Crystal record: SrLa2Al2Ge4 (P1)

SrLa2Al2Ge4 was derived from Sr3Al2Ge4 (C2/m) by replacing 66.7% of the Sr by La in an ordered pattern, then rearranging the La and Sr atoms into a pattern of space group P1.

VASP relaxed the cell in r2SCAN, with PBE PAW potentials (Al, Ge_d, Sr_sv, La), a 500 eV cutoff, Gaussian smearing of 0.1 eV. A copy was also relaxed with PBEsol (VASP) and the machine-learned potential PET-MAD-S 1.6.

Computing times, on virtual CPUs of a shared Intel Xeon server
Method | k-points | One run
r2SCAN (VASP) | 5×4×4 | not given
r2SCAN (GPAW) | 5×4×4 | 62 min on 8 CPUs
PBEsol (VASP) | 5×4×4 | not given
PET-MAD-S 1.6 | n/a | under 1 s on 1 CPU
One run is the wall time to compute the 18-atom cell from scratch, at fixed geometry with those k-points, plus any analysis of its bands, orbitals and charges, which differs between methods.

The density of states is a broadened average over interpolated bands, and can be 20% or more from the value at the Fermi level itself.

The crystal is triclinic, P1 (No. 1), with a = 6.363 Å, b = 8.466 Å, c = 9.068 Å, α = 103.4°, β = 102.2°, γ = 109.4°. Its sites are Al (0.048, 0.175, 0.658), (0.046, 0.675, 0.651), (0.960, 0.825, 0.334), (0.964, 0.324, 0.336); Ge (0.200, 0.147, 0.394), (0.195, 0.648, 0.393), (0.810, 0.853, 0.596), (0.813, 0.351, 0.598), (0.379, 0.326, 0.941), (0.376, 0.833, 0.937), (0.629, 0.674, 0.057), (0.627, 0.169, 0.055); La (0.999, 0.999, 0.996), (0.538, 0.962, 0.305), (0.536, 0.460, 0.307), (0.465, 0.038, 0.687); Sr (0.001, 0.499, 0.997), (0.473, 0.540, 0.689).

At 0 K, PET-MAD-S 1.6 finds no imaginary vibration in a supercell of 36 atoms. In r2SCAN another ordering, of space group P-1, lies 7 meV/atom lower.

Method | Formation energy (eV/atom) | Volume per atom (Å³) | Bulk modulus (GPa) | Density of states within 0.4 eV of E_F (states/eV per atom)
r2SCAN | −0.665 | 23.64 | n/a | 0.42
PBEsol | −0.631 | 22.91 | n/a | 0.44
PET-MAD-S 1.6 | −0.698 | 23.67 | 60 | n/a

It has no band gap in r2SCAN.